Relaxed structures: CdGa2Te4

One point defect at a time was put into CdGa2Te4: Cd vacancy; Ga vacancy (site 2 of 2); Te-on-Ga antisite (site 2 of 2). The perfect cell has 35 atoms. Its lattice was held, and the atoms relaxed.

A neutral Cd vacancy in CdGa2Te4 (I-4), 35-atom cell, spin-polarized, relaxed in PBE (GPAW):
{"group": "I-4", "cell": {"a": 13.98, "c": 12.002}, "sites": [["Cd", "8g", 0.0994, 0.2994, 0.4998], ["Ga", "2b", 0, 0, 0.5], ["Ga", "2d", 0, 0.5, 0.75], ["Ga", "8g", 0.099, 0.8033, 0.2434], ["Ga", "8g", 0.101, 0.2997, 0.9977], ["Te", "8g", 0.0388, 0.6444, 0.1364], ["Te", "8g", 0.049, 0.1459, 0.8852], ["Te", "8g", 0.0549, 0.139, 0.3605], ["Te", "8g", 0.0596, 0.6565, 0.6414], ["Te", "8g", 0.2416, 0.2486, 0.1393]]}

A neutral Ga vacancy (site 2 of 2) in CdGa2Te4 (I-4), 35-atom cell, spin-polarized, relaxed in PBE (GPAW):
{"group": "I-4", "cell": {"a": 13.98, "c": 12.002}, "sites": [["Cd", "2b", 0, 0, 0.5], ["Cd", "8g", 0.0981, 0.3029, 0.989], ["Ga", "2a", 0, 0, 0], ["Ga", "8g", 0.0972, 0.2997, 0.5084], ["Ga", "8g", 0.1038, 0.8093, 0.7534], ["Te", "8g", 0.04, 0.1645, 0.364], ["Te", "8g", 0.0415, 0.6544, 0.651], ["Te", "8g", 0.0434, 0.6018, 0.1196], ["Te", "8g", 0.0545, 0.1374, 0.8616], ["Te", "8g", 0.244, 0.7539, 0.3657]]}

A neutral Te-on-Ga antisite (site 2 of 2) in CdGa2Te4 (I-4), 35-atom cell, spin-polarized, relaxed in PBE (GPAW):
{"group": "I-4", "cell": {"a": 13.98, "c": 12.002}, "sites": [["Cd", "2b", 0, 0, 0.5], ["Cd", "8g", 0.0983, 0.2977, 0.004], ["Ga", "2a", 0, 0, 0], ["Ga", "8g", 0.0978, 0.7972, 0.7467], ["Ga", "8g", 0.1059, 0.3019, 0.4983], ["Te", "2c", 0, 0.5, 0.25], ["Te", "8g", 0.0387, 0.6427, 0.6308], ["Te", "8g", 0.049, 0.1603, 0.364], ["Te", "8g", 0.0557, 0.1395, 0.8603], ["Te", "8g", 0.0694, 0.6826, 0.1397], ["Te", "8g", 0.24, 0.2463, 0.6417]]}
